Crystal record: Cs2TaOBrF4 (I4mm)

This crystal was built from Cs2TaOCl5 (I4mm) by replacing 20% of the Cl by Br in an ordered pattern, then replacing Cl by F.

How was it computed?
Our DFT code relaxed the cell in r2SCAN, with our DFT code's soft PAW datasets, plane waves to 500 eV, Gaussian smearing of 0.02 eV. That geometry also served for the hybrid HSE06 (VASP). A copy was also relaxed with PBEsol (our DFT code).

Computing times, on virtual CPUs of a shared AMD EPYC server
Method | k-points | One run
r2SCAN (our DFT code) | 5×5×5 | 37 s on 1 CPU
PBEsol (our DFT code) | 5×5×5 | 27 s on 1 CPU
OFR2 (VASP) | 5×5×5 | not given
HSE06 (VASP) | 3×3×3 | not given
HSE06+BSE (VASP) | 5×5×5 | not given
One run is the wall time to compute the 9-atom cell from scratch, at fixed geometry with those k-points, plus any analysis of its bands, orbitals and charges, which differs between methods. The time of a method with +BSE in its name includes its semilocal bands and screening, but not the run whose gap it borrows.

A machine-learned potential finds that this structure, once disturbed, distorts and gains at least 17 meV per atom. The formation energy's elemental references include the Br2 molecule.

Where are the atoms?
The crystal is tetragonal (I4mm). Its primitive cell in POSCAR format:
Cs2TaOBrF4
1.0
-3.4817 3.4817 4.7107
3.4817 -3.4817 4.7107
3.4817 3.4817 -4.7107
O Br F Cs Ta
1 1 4 2 1
Direct
0.0412 0.0412 0
0.536 0.536 0
0.4529 0.4529 0.3896
0.4529 0.0632 0
0.0632 0.0632 0.6104
0.0632 0.4529 0
0.4722 0.9722 0.5
0.9722 0.4722 0.5
0.2269 0.2269 0

What does the calculation predict?
Property | Method and value
Band gap (eV) | r2SCAN gives 4.47, HSE06 gives 5.40, PBEsol gives 4.08
Formation energy (eV/atom) | r2SCAN gives −3.054, PBEsol gives −2.830
Volume per atom (Å³) | r2SCAN gives 25.38, PBEsol gives 25.69
Harmonic-mean hole mass (m_e) | r2SCAN gives 1.88, PBEsol gives 1.69

In r2SCAN the gap is direct; the valence edge is mainly Br p; the conduction edge is mainly Ta d. The machine-learned potential SevenNet-l3i5 disagrees on the volume per atom, giving 28.50 Å³. Local-orbital WC in the program SIESTA disagrees on the volume per atom, giving 23.50 Å³. Excitons were added by the Bethe-Salpeter equation (HSE06+BSE, in VASP), on r2SCAN bands moved rigidly to the gap of HSE06. In tests, such excitons' binding energies lay 10 to 90% above those of published calculations. The ions are held still. In a polar crystal their screening weakens the real binding, at times severalfold if it is well under 1 eV. The equation's k-mesh and limited bands can put its refractive index 5% off, or 10% near the absorption edge. HSE06's gap is often 1 to 3 eV too narrow in a wide-gap crystal, and about 1 eV in a thin film, which puts the excitons too low by as much, and an index up to 15% too high. In HSE06+BSE, the lowest direct exciton's binding energy is 2.47 eV, the lowest bright exciton's energy is 4.30 eV and the mean refractive index at 589 nm is 1.63. The binding energy counts from the smallest direct gap, and that exciton is dark or weak.

What is known of its stability?
At 0 K, r2SCAN finds a vibration that is very soft or unstable.